Relaxed structures: BaMgAu

In BaMgAu, a fraction x of the Au atoms was replaced by Cu. Every composition used one cell of 9 atoms with 3 of these sites, and the atoms and the lattice relaxed.

BaMgAu (P-62m), relaxed in PBEsol (GPAW):
{"group": "P-62m", "cell": {"a": 8.118, "c": 4.461}, "sites": [["Au", "1a", 0, 0, 0], ["Au", "2d", "1/3", "2/3", 0.5], ["Ba", "3f", 0, 0.417, 0], ["Mg", "3g", 0, 0.7736, 0.5]]}

Ba3Mg3CuAu2 (P-62m), relaxed in PBEsol (GPAW):
{"group": "P-62m", "cell": {"a": 8.107, "c": 4.428}, "sites": [["Au", "2d", "1/3", "2/3", 0.5], ["Ba", "3f", 0, 0.4151, 0], ["Cu", "1a", 0, 0, 0], ["Mg", "3g", 0, 0.7747, 0.5]]}

Ba3Mg3Cu2Au (P-6), relaxed in PBEsol (GPAW):
{"group": "P-6", "cell": {"a": 8.091, "c": 4.383}, "sites": [["Au", "1f", "2/3", "1/3", 0.5], ["Ba", "3j", 0.0042, 0.419, 0], ["Cu", "1a", 0, 0, 0], ["Cu", "1d", "1/3", "2/3", 0.5], ["Mg", "3k", 0.2265, 0.2231, 0.5]]}

BaMgCu (P-62m), relaxed in PBEsol (GPAW):
{"group": "P-62m", "cell": {"a": 8.075, "c": 4.337}, "sites": [["Ba", "3f", 0, 0.4186, 0], ["Cu", "1a", 0, 0, 0], ["Cu", "2d", "1/3", "2/3", 0.5], ["Mg", "3g", 0, 0.7757, 0.5]]}
